Monoclinic PdInF6 from first principles

This crystal was modelled from PdInF6 (P-1) by rearranging the Pd and In atoms into a pattern of space group P21/c.

Structure relaxed by r2SCAN in the program VASP. Relaxed separately: PBEsol (GPAW) and the machine-learned potential PET-MAD-S 1.6.

Computing times, on virtual CPUs of a shared Intel Xeon server
Method | k-points | One run
r2SCAN (VASP) | 6×6×4 | not given
r2SCAN (GPAW) | 6×6×4 | 13 min on 8 CPUs
PBEsol (GPAW) | 6×6×4 | 4.3 min on 8 CPUs
OFR2 (VASP) | 6×6×4 | not given
PET-MAD-S 1.6 | n/a | under 1 s on 1 CPU
PBEsol+DMFT (w2dynamics) | 8×6×6 | not given
One run is the wall time to compute the 16-atom cell from scratch, at fixed geometry with those k-points, plus any analysis of its bands, orbitals and charges, which differs between methods. DMFT's k-points and times are for primitive cells, which can have fewer atoms, and one run covers its bands and all the iterations of its loop.

The density of states is a broadened average over interpolated bands, and can be 20% or more from the value at the Fermi level itself.

The crystal is monoclinic (P21/c). Its primitive cell in extended XYZ format, in Å:
16
Lattice="-2.5941 -0.0257 -4.4929 2.6211 -4.8843 -1.4854 -5.0588 -4.7197 2.9478" pbc="T T T"
F -6.06 -3.665 -1.57
F -0.905 -3.542 -1.552
F -4.233 -6.102 -1.418
F 0.922 -5.979 -1.399
F -1.811 -6.093 -2.942
F -4.514 -5.84 1.386
F -0.623 -3.804 -4.355
F -3.327 -3.551 -0.027
F -3.529 -3.655 -2.906
F -3.415 -8.284 0.277
F -1.723 -1.36 -3.247
F -1.608 -5.989 -0.064
Pd 2.568 -4.891 -1.455
Pd -0.039 -2.462 -2.959
In -2.569 -4.822 -1.485
In 0.039 -7.251 0.019

Method | Formation energy (eV/atom) | Volume per atom (Å³) | Bulk modulus (GPa) | Density of states within 0.4 eV of E_F (states/eV per atom)
r2SCAN | −2.115 | 13.88 | n/a | 0.22
PBEsol | −1.841 | 14.18 | n/a | 0.25
PET-MAD-S 1.6 | −2.126 | 13.56 | 33 | n/a

It has no band gap in r2SCAN, and the states at the Fermi level are mainly Pd d and F p. The hybrid HSE06 in the program VASP has no result, as it failed a test of convergence. Dynamical mean-field theory (PBEsol+DMFT in w2dynamics; U = 5.2 eV and J = 0.7 eV on Pd d; a static U of 12 eV on F p) describes the paramagnet at 600 K. Such results depend on U and J, and some true Mott insulators stay metals. The paramagnet is a metal whose quasiparticles are damped, so its mass enhancement is rough. It has a mass enhancement of 2.2 and no large unscreened d moment.

At 0 K, PET-MAD-S 1.6 finds no imaginary vibration in a supercell of 64 atoms.